Relaxed structures: Ba3Bi4O12

One point defect at a time was put into Ba3Bi4O12: Ba vacancy; Bi vacancy; Bi interstitial. The perfect cell has 38 atoms. Its lattice was held, and the atoms relaxed.

A neutral Ba vacancy in Ba3Bi4O12 (Im-3), 38-atom cell, relaxed in PBEsol:
{"group": "Pmmm", "cell": {"a": 8.541, "b": 8.541, "c": 8.541}, "sites": [["Ba", "1b", 0.5, 0, 0], ["Ba", "1d", 0.5, 0, 0.5], ["Ba", "1e", 0, 0.5, 0], ["Ba", "1f", 0.5, 0.5, 0], ["Ba", "1g", 0, 0.5, 0.5], ["Bi", "8A", 0.2478, 0.2478, 0.2525], ["O", "4u", 0, 0.2848, 0.2519], ["O", "4v", 0.5, 0.2456, 0.2301], ["O", "4w", 0.2849, 0, 0.2519], ["O", "4x", 0.2455, 0.5, 0.23], ["O", "4y", 0.2596, 0.2594, 0], ["O", "4z", 0.2573, 0.2574, 0.5]]}

A neutral Ba vacancy in Ba3Bi4O12 (Im-3), 38-atom cell, relaxed in r2SCAN (doubtful):
{"group": "P4/mmm", "cell": {"a": 8.557, "c": 8.557}, "sites": [["Ba", "1c", 0.5, 0.5, 0], ["Ba", "2e", 0, 0.5, 0.5], ["Ba", "2f", 0, 0.5, 0], ["Bi", "8r", 0.2474, 0.2474, 0.2527], ["O", "4j", 0.2594, 0.2594, 0], ["O", "4k", 0.2534, 0.2534, 0.5], ["O", "8s", 0, 0.28, 0.2506], ["O", "8t", 0.2449, 0.5, 0.2347]]}

A neutral Bi vacancy in Ba3Bi4O12 (Im-3), 38-atom cell, relaxed in PBEsol:
{"group": "R-3", "cell": {"a": 12.079, "c": 14.793}, "sites": [["Ba", "18f", 0.0243, 0.5139, 0.2493], ["Bi", "3a", 0, 0, 0], ["Bi", "9d", 0, 0.5, 0.5], ["Bi", "9e", 0, 0.5, 0], ["O", "18f", 0.0083, 0.7508, 0.2367], ["O", "18f", 0.0145, 0.7377, 0.7402], ["O", "18f", 0.0532, 0.8783, 0.9261], ["O", "18f", 0.0901, 0.9048, 0.417]]}

A neutral Bi vacancy in Ba3Bi4O12 (Im-3), 38-atom cell, relaxed in r2SCAN (doubtful):
{"group": "R-3", "cell": {"a": 12.101, "c": 14.821}, "sites": [["Ba", "18f", 0.0217, 0.5123, 0.2496], ["Bi", "3a", 0, 0, 0], ["Bi", "9d", 0, 0.5, 0.5], ["Bi", "9e", 0, 0.5, 0], ["O", "18f", 0.0032, 0.7494, 0.2408], ["O", "18f", 0.0121, 0.7382, 0.7438], ["O", "18f", 0.059, 0.8857, 0.9251], ["O", "18f", 0.0926, 0.9058, 0.4163]]}

A neutral Bi interstitial in Ba3Bi4O12 (Im-3), 38-atom cell, relaxed in PBEsol:
39
Lattice="0 8.5409 0 8.5409 0 0 0 0 -8.5409" pbc="T T T"
O 2.006 1.818 -8.481
O 5.965 6.298 -8.481
Bi 0.607 7.935 -7.933
O 8.486 6.195 -6.824
O 2.555 4.215 -6.618
O 4.21 1.692 -6.511
O 6.72 8.481 -6.536
Bi 2.135 2.135 -6.406
Bi 6.406 2.135 -6.406
Bi 6.406 6.406 -6.406
O 0.061 2.579 -6.301
O 6.092 4.331 -6.275
O 1.715 0.056 -6.193
O 4.326 6.616 -5.987
Bi 3.664 4.877 -4.878
Ba 4.271 0.086 -4.27
O 2.265 2.453 -4.331
Ba 8.454 4.27 -4.27
O 6.847 6.513 -4.331
Ba -0.001 0 -4.182
O 6.379 1.887 -4.237
O 1.925 5.986 -4.215
O 2.241 8.481 -2.579
O 8.507 2.109 -2.383
O 4.211 6.276 -2.449
O 6.653 4.237 -2.163
O 6.158 0.033 -2.107
Bi 2.135 2.135 -2.135
Bi 6.406 2.135 -2.135
Bi 2.135 6.406 -2.135
Bi 6.406 6.406 -2.135
O 4.304 2.162 -1.888
O 0.06 6.535 -1.822
O 2.03 4.331 -1.691
Ba 4.271 4.271 -0.088
O 2.346 6.826 -0.056
Ba 4.358 0 0
O 6.432 2.384 -0.034
Ba 8.54 4.184 0

A neutral Bi interstitial in Ba3Bi4O12 (Im-3), 38-atom cell, relaxed in r2SCAN (doubtful):
39
Lattice="0 8.5566 0 8.5566 0 0 0 0 -8.5566" pbc="T T T"
Ba 0.001 4.192 -8.552
O 2.063 1.92 -8.49
O 6.031 6.325 -8.487
Bi 0.618 7.938 -7.938
O 8.506 6.257 -6.8
O 2.522 4.228 -6.577
O 4.209 1.751 -6.508
O 6.64 8.49 -6.496
Bi 2.139 2.139 -6.417
Bi 6.417 2.139 -6.417
Bi 6.417 6.417 -6.417
O 1.756 0.05 -6.258
O 0.069 2.527 -6.327
O 6.195 4.345 -6.339
O 4.329 6.578 -6.035
Bi 3.661 4.897 -4.897
Ba 4.278 0.087 -4.283
O 2.215 2.359 -4.345
Ba 8.47 4.285 -4.279
O 6.804 6.51 -4.348
Ba 0.006 -0.001 -4.191
O 6.414 1.943 -4.235
O 1.98 6.036 -4.228
O 2.231 8.488 -2.525
O 4.212 6.341 -2.358
O 8.514 2.135 -2.334
O 6.222 0.043 -2.134
Bi 2.139 2.139 -2.139
Bi 6.417 2.139 -2.139
O 6.613 4.235 -2.144
Bi 2.139 6.417 -2.139
Bi 6.417 6.417 -2.139
O 4.321 2.144 -1.944
O 0.067 6.494 -1.92
O 2.047 4.347 -1.753
Ba 4.272 4.279 -0.087
O 2.298 6.799 -0.05
O 6.421 2.335 -0.043
Ba 4.365 8.55 0.001
